Relaxed structures: Ti2TaVSi4

A uniaxial stress strained Ti2TaVSi4 along [100]. Positive strain is tensile. Indices refer to the conventional cell of the ordered crystal (Pmmm). The atoms and the rest of the lattice relaxed, so that the only stress is the imposed one.

Ti2TaVSi4 (Pmmm), relaxed in PBEsol (Quantum ESPRESSO):
{"group": "Pmmm", "cell": {"a": 3.483, "b": 4.321, "c": 7.483}, "sites": [["Si", "2q", 0, 0, 0.2543], ["Si", "2t", 0.5, 0.5, 0.2603], ["Ta", "1e", 0, 0.5, 0], ["Ti", "1b", 0.5, 0, 0], ["Ti", "1d", 0.5, 0, 0.5], ["V", "1g", 0, 0.5, 0.5]]}

Ti2TaVSi4 (Pmmm), -1.2% uniaxial strain along [100], relaxed in PBEsol (Quantum ESPRESSO):
{"group": "Pmmm", "cell": {"a": 3.441, "b": 4.328, "c": 7.538}, "sites": [["Si", "2q", 0, 0, 0.254], ["Si", "2t", 0.5, 0.5, 0.2603], ["Ta", "1e", 0, 0.5, 0], ["Ti", "1b", 0.5, 0, 0], ["Ti", "1d", 0.5, 0, 0.5], ["V", "1g", 0, 0.5, 0.5]]}

Ti2TaVSi4 (Pmmm), +1.2% uniaxial strain along [100], relaxed in PBEsol (Quantum ESPRESSO):
{"group": "Pmmm", "cell": {"a": 3.525, "b": 4.312, "c": 7.433}, "sites": [["Si", "2q", 0, 0, 0.2546], ["Si", "2t", 0.5, 0.5, 0.2603], ["Ta", "1e", 0, 0.5, 0], ["Ti", "1b", 0.5, 0, 0], ["Ti", "1d", 0.5, 0, 0.5], ["V", "1g", 0, 0.5, 0.5]]}

Ti2TaVSi4 (Pmmm), +2.4% uniaxial strain along [100], relaxed in PBEsol (Quantum ESPRESSO):
{"group": "Pmmm", "cell": {"a": 3.566, "b": 4.305, "c": 7.389}, "sites": [["Si", "2q", 0, 0, 0.2548], ["Si", "2t", 0.5, 0.5, 0.2603], ["Ta", "1e", 0, 0.5, 0], ["Ti", "1b", 0.5, 0, 0], ["Ti", "1d", 0.5, 0, 0.5], ["V", "1g", 0, 0.5, 0.5]]}

Ti2TaVSi4 (Pmmm), +2.4% uniaxial strain along [100], other dimensions held, relaxed in PBEsol (Quantum ESPRESSO):
{"group": "Pmmm", "cell": {"a": 3.566, "b": 4.321, "c": 7.482}, "sites": [["Si", "2q", 0, 0, 0.2546], ["Si", "2t", 0.5, 0.5, 0.26], ["Ta", "1e", 0, 0.5, 0], ["Ti", "1b", 0.5, 0, 0], ["Ti", "1d", 0.5, 0, 0.5], ["V", "1g", 0, 0.5, 0.5]]}
